Relaxed structures: La2CoCuC

In La2CoCuC, every Co atom was replaced by Ru, Ir or Pt. Each began in the structure of La2CoCuC, and the atoms and the lattice relaxed within its symmetry.

La2CoCuC (P4/mmm), relaxed in N12 (VASP):
{"group": "P4/mmm", "cell": {"a": 5.234, "c": 3.596}, "sites": [["C", "1b", 0, 0, 0.5], ["Co", "1a", 0, 0, 0], ["Cu", "1c", 0.5, 0.5, 0], ["La", "2e", 0, 0.5, 0.5]]}

La2CoCuC (P4/mmm), relaxed in r2SCAN+rVV10 (our DFT code):
{"group": "P4/mmm", "cell": {"a": 5.288, "c": 3.588}, "sites": [["C", "1b", 0, 0, 0.5], ["Co", "1a", 0, 0, 0], ["Cu", "1c", 0.5, 0.5, 0], ["La", "2e", 0, 0.5, 0.5]]}

La2CoCuC (P4/mmm), relaxed in HISS (our DFT code):
{"group": "P4/mmm", "cell": {"a": 5.31, "c": 3.583}, "sites": [["C", "1b", 0, 0, 0.5], ["Co", "1a", 0, 0, 0], ["Cu", "1c", 0.5, 0.5, 0], ["La", "2e", 0, 0.5, 0.5]]}

La2RuCuC (P4/mmm), unstable to distortion according to a learned potential, relaxed in PBEsol (our DFT code):
{"group": "P4/mmm", "cell": {"a": 5.209, "c": 3.857}, "sites": [["C", "1b", 0, 0, 0.5], ["Cu", "1c", 0.5, 0.5, 0], ["La", "2e", 0, 0.5, 0.5], ["Ru", "1a", 0, 0, 0]]}

La2RuCuC (P4/mmm), unstable to distortion according to a learned potential, relaxed in N12 (VASP):
{"group": "P4/mmm", "cell": {"a": 5.218, "c": 3.859}, "sites": [["C", "1b", 0, 0, 0.5], ["Cu", "1c", 0.5, 0.5, 0], ["La", "2e", 0, 0.5, 0.5], ["Ru", "1a", 0, 0, 0]]}

La2RuCuC (P4/mmm), unstable to distortion according to a learned potential, relaxed in r2SCAN+rVV10 (our DFT code):
{"group": "P4/mmm", "cell": {"a": 5.268, "c": 3.868}, "sites": [["C", "1b", 0, 0, 0.5], ["Cu", "1c", 0.5, 0.5, 0], ["La", "2e", 0, 0.5, 0.5], ["Ru", "1a", 0, 0, 0]]}

La2RuCuC (P4/mmm), unstable to distortion according to a learned potential, relaxed in HISS (our DFT code):
{"group": "P4/mmm", "cell": {"a": 5.309, "c": 3.848}, "sites": [["C", "1b", 0, 0, 0.5], ["Cu", "1c", 0.5, 0.5, 0], ["La", "2e", 0, 0.5, 0.5], ["Ru", "1a", 0, 0, 0]]}

La2RuCuC (P4/mmm), unstable to distortion according to a learned potential, relaxed in HSE06 (our DFT code):
{"group": "P4/mmm", "cell": {"a": 5.301, "c": 3.859}, "sites": [["C", "1b", 0, 0, 0.5], ["Cu", "1c", 0.5, 0.5, 0], ["La", "2e", 0, 0.5, 0.5], ["Ru", "1a", 0, 0, 0]]}

La2IrCuC (P4/mmm), relaxed in PBEsol (our DFT code):
{"group": "P4/mmm", "cell": {"a": 5.249, "c": 3.831}, "sites": [["C", "1b", 0, 0, 0.5], ["Cu", "1c", 0.5, 0.5, 0], ["Ir", "1a", 0, 0, 0], ["La", "2e", 0, 0.5, 0.5]]}

La2IrCuC (P4/mmm), relaxed in N12 (VASP):
{"group": "P4/mmm", "cell": {"a": 5.255, "c": 3.836}, "sites": [["C", "1b", 0, 0, 0.5], ["Cu", "1c", 0.5, 0.5, 0], ["Ir", "1a", 0, 0, 0], ["La", "2e", 0, 0.5, 0.5]]}

La2IrCuC (P4/mmm), relaxed in r2SCAN+rVV10 (our DFT code):
{"group": "P4/mmm", "cell": {"a": 5.307, "c": 3.835}, "sites": [["C", "1b", 0, 0, 0.5], ["Cu", "1c", 0.5, 0.5, 0], ["Ir", "1a", 0, 0, 0], ["La", "2e", 0, 0.5, 0.5]]}

La2IrCuC (P4/mmm), relaxed in HISS (our DFT code):
{"group": "P4/mmm", "cell": {"a": 5.344, "c": 3.821}, "sites": [["C", "1b", 0, 0, 0.5], ["Cu", "1c", 0.5, 0.5, 0], ["Ir", "1a", 0, 0, 0], ["La", "2e", 0, 0.5, 0.5]]}

La2IrCuC (P4/mmm), relaxed in HSE06 (our DFT code):
{"group": "P4/mmm", "cell": {"a": 5.333, "c": 3.836}, "sites": [["C", "1b", 0, 0, 0.5], ["Cu", "1c", 0.5, 0.5, 0], ["Ir", "1a", 0, 0, 0], ["La", "2e", 0, 0.5, 0.5]]}

La2PtCuC (P4/mmm), relaxed in PBEsol (our DFT code):
{"group": "P4/mmm", "cell": {"a": 5.273, "c": 3.852}, "sites": [["C", "1b", 0, 0, 0.5], ["Cu", "1c", 0.5, 0.5, 0], ["La", "2e", 0, 0.5, 0.5], ["Pt", "1a", 0, 0, 0]]}

La2PtCuC (P4/mmm), relaxed in N12 (VASP):
{"group": "P4/mmm", "cell": {"a": 5.287, "c": 3.854}, "sites": [["C", "1b", 0, 0, 0.5], ["Cu", "1c", 0.5, 0.5, 0], ["La", "2e", 0, 0.5, 0.5], ["Pt", "1a", 0, 0, 0]]}

La2PtCuC (P4/mmm), relaxed in r2SCAN+rVV10 (our DFT code):
{"group": "P4/mmm", "cell": {"a": 5.333, "c": 3.858}, "sites": [["C", "1b", 0, 0, 0.5], ["Cu", "1c", 0.5, 0.5, 0], ["La", "2e", 0, 0.5, 0.5], ["Pt", "1a", 0, 0, 0]]}

La2PtCuC (P4/mmm), relaxed in HISS (our DFT code):
{"group": "P4/mmm", "cell": {"a": 5.394, "c": 3.836}, "sites": [["C", "1b", 0, 0, 0.5], ["Cu", "1c", 0.5, 0.5, 0], ["La", "2e", 0, 0.5, 0.5], ["Pt", "1a", 0, 0, 0]]}

La2PtCuC (P4/mmm), relaxed in HSE06 (our DFT code):
{"group": "P4/mmm", "cell": {"a": 5.372, "c": 3.858}, "sites": [["C", "1b", 0, 0, 0.5], ["Cu", "1c", 0.5, 0.5, 0], ["La", "2e", 0, 0.5, 0.5], ["Pt", "1a", 0, 0, 0]]}

La2PtCuC (P4/mmm), held on the lattice of La2CoCuC, relaxed in r2SCAN (our DFT code):
{"group": "P4/mmm", "cell": {"a": 5.311, "c": 3.598}, "sites": [["C", "1b", 0, 0, 0.5], ["Cu", "1c", 0.5, 0.5, 0], ["La", "2e", 0, 0.5, 0.5], ["Pt", "1a", 0, 0, 0]]}

La2PtCuC (P4/mmm), held on the lattice of La2CoCuC, relaxed in PBEsol (our DFT code):
{"group": "P4/mmm", "cell": {"a": 5.23, "c": 3.584}, "sites": [["C", "1b", 0, 0, 0.5], ["Cu", "1c", 0.5, 0.5, 0], ["La", "2e", 0, 0.5, 0.5], ["Pt", "1a", 0, 0, 0]]}

La2PtCuC (P4/mmm), held on the lattice of La2CoCuC, relaxed in N12 (VASP):
{"group": "P4/mmm", "cell": {"a": 5.234, "c": 3.596}, "sites": [["C", "1b", 0, 0, 0.5], ["Cu", "1c", 0.5, 0.5, 0], ["La", "2e", 0, 0.5, 0.5], ["Pt", "1a", 0, 0, 0]]}

La2PtCuC (P4/mmm), held on the lattice of La2CoCuC, relaxed in r2SCAN+rVV10 (our DFT code):
{"group": "P4/mmm", "cell": {"a": 5.288, "c": 3.588}, "sites": [["C", "1b", 0, 0, 0.5], ["Cu", "1c", 0.5, 0.5, 0], ["La", "2e", 0, 0.5, 0.5], ["Pt", "1a", 0, 0, 0]]}

La2PtCuC (P4/mmm), held on the lattice of La2CoCuC, relaxed in HISS (our DFT code):
{"group": "P4/mmm", "cell": {"a": 5.31, "c": 3.583}, "sites": [["C", "1b", 0, 0, 0.5], ["Cu", "1c", 0.5, 0.5, 0], ["La", "2e", 0, 0.5, 0.5], ["Pt", "1a", 0, 0, 0]]}

La2PtCuC (P4/mmm), held on the lattice of La2CoCuC, relaxed in HSE06 (our DFT code):
{"group": "P4/mmm", "cell": {"a": 5.303, "c": 3.598}, "sites": [["C", "1b", 0, 0, 0.5], ["Cu", "1c", 0.5, 0.5, 0], ["La", "2e", 0, 0.5, 0.5], ["Pt", "1a", 0, 0, 0]]}
